Relaxed structures: HfTiTaN3

Biaxial strain was applied to HfTiTaN3 in the (0001) plane. Positive strain is tensile. The atoms and the rest of the lattice relaxed, so that the only stress is the imposed one.

HfTiTaN3 (P-3m1), relaxed in LDA:
{"group": "P-3m1", "cell": {"a": 3.064, "c": 15.024}, "sites": [["Hf", "1a", 0, 0, 0], ["Hf", "1b", 0, 0, 0.5], ["N", "2c", 0, 0, 0.2441], ["N", "2d", "1/3", "2/3", 0.4119], ["N", "2d", "1/3", "2/3", 0.9131], ["Ta", "2d", "1/3", "2/3", 0.6731], ["Ti", "2d", "1/3", "2/3", 0.1668]]}

HfTiTaN3 (P-3m1), -1.5% biaxial strain in the (0001) plane, relaxed in LDA:
{"group": "P-3m1", "cell": {"a": 3.018, "c": 15.233}, "sites": [["Hf", "1a", 0, 0, 0], ["Hf", "1b", 0, 0, 0.5], ["N", "2c", 0, 0, 0.2433], ["N", "2d", "1/3", "2/3", 0.412], ["N", "2d", "1/3", "2/3", 0.9128], ["Ta", "2d", "1/3", "2/3", 0.6732], ["Ti", "2d", "1/3", "2/3", 0.1662]]}

HfTiTaN3 (P-3m1), -0.75% biaxial strain in the (0001) plane, relaxed in LDA:
{"group": "P-3m1", "cell": {"a": 3.041, "c": 15.127}, "sites": [["Hf", "1a", 0, 0, 0], ["Hf", "1b", 0, 0, 0.5], ["N", "2c", 0, 0, 0.2437], ["N", "2d", "1/3", "2/3", 0.412], ["N", "2d", "1/3", "2/3", 0.9129], ["Ta", "2d", "1/3", "2/3", 0.6732], ["Ti", "2d", "1/3", "2/3", 0.1665]]}

HfTiTaN3 (P-3m1), +0.75% biaxial strain in the (0001) plane, relaxed in LDA:
{"group": "P-3m1", "cell": {"a": 3.087, "c": 14.918}, "sites": [["Hf", "1a", 0, 0, 0], ["Hf", "1b", 0, 0, 0.5], ["N", "2c", 0, 0, 0.2446], ["N", "2d", "1/3", "2/3", 0.4119], ["N", "2d", "1/3", "2/3", 0.9132], ["Ta", "2d", "1/3", "2/3", 0.673], ["Ti", "2d", "1/3", "2/3", 0.1672]]}

HfTiTaN3 (P-3m1), +1.5% biaxial strain in the (0001) plane, relaxed in LDA:
{"group": "P-3m1", "cell": {"a": 3.11, "c": 14.805}, "sites": [["Hf", "1a", 0, 0, 0], ["Hf", "1b", 0, 0, 0.5], ["N", "2c", 0, 0, 0.2451], ["N", "2d", "1/3", "2/3", 0.412], ["N", "2d", "1/3", "2/3", 0.9133], ["Ta", "2d", "1/3", "2/3", 0.6729], ["Ti", "2d", "1/3", "2/3", 0.1676]]}

HfTiTaN3 (P-3m1), +1.5% biaxial strain in the (0001) plane, other dimensions held, relaxed in LDA:
{"group": "P-3m1", "cell": {"a": 3.11, "c": 15.024}, "sites": [["Hf", "1a", 0, 0, 0], ["Hf", "1b", 0, 0, 0.5], ["N", "2c", 0, 0, 0.2452], ["N", "2d", "1/3", "2/3", 0.412], ["N", "2d", "1/3", "2/3", 0.9135], ["Ta", "2d", "1/3", "2/3", 0.6728], ["Ti", "2d", "1/3", "2/3", 0.1675]]}
